Relaxed structures: Sn2TeSSe2

Biaxial strain was applied to a sheet of Sn2TeSSe2 in its plane. Positive strain is tensile. Only the atoms relaxed in the strained cells.

A sheet of Sn2TeSSe2, relaxed in PBE (GPAW):
6
Lattice="3.8348 0 0 0 6.7764 0 0 0 16.4528" pbc="T T F"
Se 1.917 1.178 6.473
S 0 4.525 6.686
Sn 0 0.039 8.061
Sn 1.917 3.409 8.115
Se 0 2.252 9.677
Te 1.917 5.65 9.974

A sheet of Sn2TeSSe2, -0.75% biaxial strain in its plane, relaxed in PBE (GPAW):
6
Lattice="3.807 0 0 0 6.7272 0 0 0 16.4528" pbc="T T F"
Se 1.903 1.17 6.458
S 0 4.494 6.679
Sn 0 0.042 8.05
Sn 1.903 3.385 8.118
Se 0 2.229 9.687
Te 1.903 5.609 9.994

A sheet of Sn2TeSSe2, +0.75% biaxial strain in its plane, relaxed in PBE (GPAW):
6
Lattice="3.8645 0 0 0 6.8288 0 0 0 16.4528" pbc="T T F"
Se 1.932 1.187 6.481
S 0 4.56 6.696
Sn 0 0.041 8.061
Sn 1.932 3.435 8.115
Se 0 2.271 9.668
Te 1.932 5.692 9.964

A sheet of Sn2TeSSe2, +1.5% biaxial strain in its plane, relaxed in PBE (GPAW):
6
Lattice="3.8933 0 0 0 6.8797 0 0 0 16.4528" pbc="T T F"
Se 1.947 1.194 6.49
S 0 4.594 6.705
Sn 0 0.042 8.063
Sn 1.947 3.46 8.115
Se 0 2.289 9.659
Te 1.947 5.734 9.953
